Relaxed structures: Cu4Al3

The amount of Zn in Cu4Al3 was varied, by putting it in place of one Al atom (site 3 of 3) in cells of 49, 28 and 14 atoms. In each cell the atoms and the lattice relaxed.

Zn substituting for Al (site 3 of 3) in Cu4Al3 (R3m), 4.76% Zn, relaxed in r2SCAN:
{"group": "R3", "cell": {"a": 7.179, "c": 43.223}, "sites": [["Al", "3a", 0, 0, 0.2898], ["Al", "3a", 0, 0, 0.5688], ["Al", "9b", 0.0475, 0.8095, 0.2356], ["Al", "9b", 0.0475, 0.8094, 0.9565], ["Al", "9b", 0.0489, 0.8092, 0.8075], ["Al", "9b", 0.1424, 0.4269, 0.1408], ["Al", "9b", 0.1428, 0.4286, 0.2898], ["Al", "9b", 0.1432, 0.4284, 0.5689], ["Cu", "3a", 0, 0, 0.0027], ["Cu", "3a", 0, 0, 0.4276], ["Cu", "3a", 0, 0, 0.7151], ["Cu", "3a", 0, 0, 0.8551], ["Cu", "9b", 0.0469, 0.8088, 0.5217], ["Cu", "9b", 0.0471, 0.8094, 0.6694], ["Cu", "9b", 0.0473, 0.8092, 0.0939], ["Cu", "9b", 0.0481, 0.8099, 0.3817], ["Cu", "9b", 0.1415, 0.4271, 0.8555], ["Cu", "9b", 0.1418, 0.4285, 0.4276], ["Cu", "9b", 0.1425, 0.4284, 0.7149], ["Cu", "9b", 0.1432, 0.4288, 0.0027], ["Zn", "3a", 0, 0, 0.1412]]}

Zn substituting for Al (site 3 of 3) in Cu4Al3 (R3m), 4.76% Zn, relaxed in PBEsol:
{"group": "R3", "cell": {"a": 7.175, "c": 43.084}, "sites": [["Al", "3a", 0, 0, 0.7186], ["Al", "3a", 0, 0, 0.9972], ["Al", "9b", 0.0475, 0.8094, 0.664], ["Al", "9b", 0.0476, 0.8095, 0.3853], ["Al", "9b", 0.0491, 0.8092, 0.2359], ["Al", "9b", 0.1424, 0.4267, 0.5692], ["Al", "9b", 0.1427, 0.4286, 0.7186], ["Al", "9b", 0.1431, 0.4285, 0.9973], ["Cu", "3a", 0, 0, 0.1437], ["Cu", "3a", 0, 0, 0.2834], ["Cu", "3a", 0, 0, 0.4316], ["Cu", "3a", 0, 0, 0.8561], ["Cu", "9b", 0.0471, 0.8093, 0.0982], ["Cu", "9b", 0.0471, 0.8096, 0.5225], ["Cu", "9b", 0.0471, 0.809, 0.95], ["Cu", "9b", 0.0477, 0.8096, 0.8104], ["Cu", "9b", 0.1419, 0.4276, 0.2838], ["Cu", "9b", 0.1421, 0.4284, 0.8561], ["Cu", "9b", 0.1424, 0.4282, 0.1436], ["Cu", "9b", 0.1432, 0.4289, 0.4315], ["Zn", "3a", 0, 0, 0.5697]]}

Zn substituting for Al (site 3 of 3) in Cu4Al3 (R3m), 8.33% Zn, relaxed in r2SCAN:
{"group": "R3m", "cell": {"a": 5.421, "c": 43.208}, "sites": [["Al", "3a", 0, 0, 0.139], ["Al", "3a", 0, 0, 0.8594], ["Al", "9b", 0.1667, 0.3334, 0.1929], ["Al", "9b", 0.1667, 0.3334, 0.4724], ["Al", "9b", 0.1667, 0.3335, 0.621], ["Cu", "3a", 0, 0, 0.0009], ["Cu", "3a", 0, 0, 0.426], ["Cu", "3a", 0, 0, 0.5735], ["Cu", "3a", 0, 0, 0.7136], ["Cu", "9b", 0.0002, 0.5001, 0.426], ["Cu", "9b", 0.0002, 0.5001, 0.7136], ["Cu", "9b", 0.002, 0.501, 0.5731], ["Cu", "9b", 0.167, 0.334, 0.3345], ["Zn", "3a", 0, 0, 0.2872]]}

Zn substituting for Al (site 3 of 3) in Cu4Al3 (R3m), 8.33% Zn, relaxed in PBEsol:
{"group": "R3m", "cell": {"a": 5.414, "c": 43.113}, "sites": [["Al", "3a", 0, 0, 0.1404], ["Al", "3a", 0, 0, 0.8613], ["Al", "9b", 0.0001, 0.5, 0.1403], ["Al", "9b", 0.0001, 0.5, 0.8612], ["Al", "9b", 0.0001, 0.5001, 0.7122], ["Cu", "3a", 0, 0, 0.2866], ["Cu", "3a", 0, 0, 0.4263], ["Cu", "3a", 0, 0, 0.5743], ["Cu", "3a", 0, 0, 0.999], ["Cu", "9b", 0.0002, 0.5001, 0.9988], ["Cu", "9b", 0.1668, 0.3335, 0.6199], ["Cu", "9b", 0.1668, 0.3336, 0.9076], ["Cu", "9b", 0.1674, 0.3349, 0.76], ["Zn", "3a", 0, 0, 0.7126]]}

Zn substituting for Al (site 3 of 3) in Cu4Al3 (R3m), 16.7% Zn, relaxed in r2SCAN:
14
Lattice="1.3531 -2.3436 0 -1.3531 -2.3436 0 0 -1.5624 -28.8191" pbc="T T T"
Zn 0 -3.125 -26.836
Cu 0 -4.687 -24.79
Al 0 -1.562 -22.774
Al 0 -3.125 -20.423
Cu 0 -4.687 -18.418
Cu 0 -1.562 -16.446
Cu 0 -3.125 -14.462
Al 0 -4.687 -12.441
Cu 0 -1.562 -10.376
Al 0 -3.125 -8.332
Al 0 -4.687 -5.985
Cu 0 -1.562 -3.984
Cu 0 -3.125 -2.011
Cu 0 -4.687 -0.045

Zn substituting for Al (site 3 of 3) in Cu4Al3 (R3m), 16.7% Zn, relaxed in PBEsol:
14
Lattice="1.3516 -2.3411 0 -1.3516 -2.3411 0 0 -1.5607 -28.7326" pbc="T T T"
Zn 0 -3.121 -26.763
Cu 0 -4.682 -24.73
Al 0 -1.561 -22.718
Al 0 -3.121 -20.354
Cu 0 -4.682 -18.354
Cu 0 -1.561 -16.395
Cu 0 -3.121 -14.424
Al 0 -4.682 -12.411
Cu 0 -1.561 -10.353
Al 0 -3.121 -8.313
Al 0 -4.682 -5.953
Cu 0 -1.561 -3.956
Cu 0 -3.121 -1.996
Cu 0 -4.682 -0.042
